Cr2Sb3Nb3O14 (R-3m)

The starting structure is that of Mn2Bi3Sb3O14 (R-3m), with Mn replaced by Cr, and Bi replaced by Nb.

VASP relaxed the atoms and the lattice in PBE+U, with PBE PAW potentials (O, Cr_pv, Nb_pv, Sb), a 520 eV cutoff, Gaussian smearing of 0.05 eV, U = 3.7 eV on Cr d and 4×4×4 k-points along the computed cell's own vectors. r2SCAN was run once at that geometry, with no U, from the same starting spins. Its potential for Cr has the 3p shell in the core. The spins are collinear and spin–orbit coupling is left out, so no moment has an orbital part. An atom's moment is the part within a sphere round it, so the atoms' moments needn't add up to the cell's. In a test, such moments on V to Ni lay typically 0.2 to 0.4 μB from measured ordered moments. In a test, a search of spin orders like the one below ended with antiparallel spins for three in four known antiferromagnets, and with parallel ones for seven in eight ferromagnets.

Computing times, on virtual CPUs of a shared server
Method | k-points | Work | Runs | Total CPU time
PBE+U (VASP) | 4×4×4 | 1 cell of 22 atoms, relaxed | 4 | 60 min
r2SCAN (VASP) | 4×4×4 | 1 cell of 22 atoms, fixed geometry | 1 | 50 min
A total includes any relaxation, mostly from another method's geometry, and further runs for band edges, spin states, other properties or references, whose cells and meshes can differ.

A machine-learned potential finds that the relaxed structure, once disturbed, distorts and gains about 133 meV per atom or more. The atoms moved far, or the cell changed much in shape, as it relaxed. So its bonds may not be those of the starting structure. The PBE+U formation energy is against the pure elements, each relaxed by the same method but with no U on Cr. It includes the fitted corrections of Wang et al. (2021) that the Materials Project uses: −0.687 eV for each O and −1.999 eV for each Cr. In a test on known compounds, such values lay typically 0.05 eV per atom from measured enthalpies, and over 0.18 in one case of ten. It doesn't show whether the crystal is stable against other compounds.

The crystal is trigonal (R-3m). Its 22-atom cell in extended XYZ format, in Å:
22
Lattice="3.5255 2.0354 6.1467 -3.5255 2.0354 6.1467 0 -4.0709 6.1467" pbc="T T T"
O 0 0 6.177
O 0 0 12.263
O -1.486 0.858 10.264
O 0 -1.716 10.264
O 1.486 0.858 10.264
O 1.486 -0.858 8.176
O 0 1.716 8.176
O -1.486 -0.858 8.176
O 1.908 -1.101 13.087
O 0 2.203 13.087
O -1.908 -1.101 13.087
O -1.908 1.101 5.353
O 0 -2.203 5.353
O 1.908 1.101 5.353
Cr 0 0 0
Cr 0 0 9.22
Nb 1.763 -1.018 6.147
Nb 0 2.035 6.147
Nb -1.763 -1.018 6.147
Sb -1.763 1.018 3.073
Sb 0 -2.035 3.073
Sb 1.763 1.018 3.073

Spin moments in μB, in the same order of atoms:
PBE+U: −0.01 −0.01 −0.02 −0.02 −0.02 −0.02 −0.02 −0.02 −0.03 −0.03 −0.03 −0.03 −0.03 −0.03 2.97 2.91 0.05 0.05 0.05 0.01 0.01 0.01
r2SCAN: −0.01 −0.01 −0.02 −0.02 −0.02 −0.02 −0.02 −0.02 −0.02 −0.02 −0.02 −0.02 −0.02 −0.02 2.90 2.83 0.07 0.07 0.07 0.01 0.01 0.01

Net spin moment of the 22-atom cell: PBE+U gives 6.00 μB, r2SCAN gives 6.00 μB
Formation energy: PBE+U gives −2.195 eV/atom
Volume: PBE+U gives 12.03 Å³ per atom

In PBE+U the state given has parallel spins, and a gap at the computed k-points. Its spins started with sizes of 4 μB on Cr and 0.6 μB on Nb. The crystal was first relaxed from a start with parallel spins, and one other pattern of signs was then tried at that geometry. The first state is the one given. The other had antiparallel spins that cancel, and lay within 1 meV per atom of Cr of it, above or below. So small a difference leaves the true order open. The relaxation kept the symmetry of the atoms and their starting spins. Any distortions of under 0.02 Å were then averaged out.